Relaxed structures: LiBaOH

In LiBaOH, every Li atom was replaced by Na, Cu or Ag. Each began in the structure of LiBaOH, and the atoms and the lattice relaxed within its symmetry.

LiBaOH (P4/nmm), relaxed in r2SCAN (VASP):
{"group": "P4/nmm", "origin": 2, "cell": {"a": 3.894, "c": 7.663}, "sites": [["Ba", "2c", 0.25, 0.25, 0.3193], ["H", "2a", 0.25, 0.75, 0], ["Li", "2c", 0.25, 0.25, 0.906], ["O", "2c", 0.25, 0.25, 0.66]]}

LiBaOH (P4/nmm), relaxed in PBEsol (VASP):
{"group": "P4/nmm", "origin": 2, "cell": {"a": 3.857, "c": 7.593}, "sites": [["Ba", "2c", 0.25, 0.25, 0.3191], ["H", "2a", 0.25, 0.75, 0], ["Li", "2c", 0.25, 0.25, 0.9055], ["O", "2c", 0.25, 0.25, 0.6573]]}

NaBaOH (P4/nmm), unstable to distortion according to a learned potential, relaxed in PBEsol (VASP):
{"group": "P4/nmm", "origin": 2, "cell": {"a": 4.005, "c": 8.377}, "sites": [["Ba", "2c", 0.25, 0.25, 0.3398], ["H", "2a", 0.25, 0.75, 0], ["Na", "2c", 0.25, 0.25, 0.9041], ["O", "2c", 0.25, 0.25, 0.6315]]}

CuBaOH (P4/nmm), unstable to distortion according to a learned potential, relaxed in PBEsol (VASP):
{"group": "P4/nmm", "origin": 2, "cell": {"a": 3.749, "c": 7.849}, "sites": [["Ba", "2c", 0.25, 0.25, 0.3213], ["Cu", "2c", 0.25, 0.25, 0.9322], ["H", "2a", 0.25, 0.75, 0], ["O", "2c", 0.25, 0.25, 0.6696]]}

AgBaOH (P4/nmm), unstable to distortion according to a learned potential, relaxed in PBEsol (VASP):
{"group": "P4/nmm", "origin": 2, "cell": {"a": 3.869, "c": 8.272}, "sites": [["Ag", "2c", 0.25, 0.25, 0.9306], ["Ba", "2c", 0.25, 0.25, 0.3342], ["H", "2a", 0.25, 0.75, 0], ["O", "2c", 0.25, 0.25, 0.6477]]}
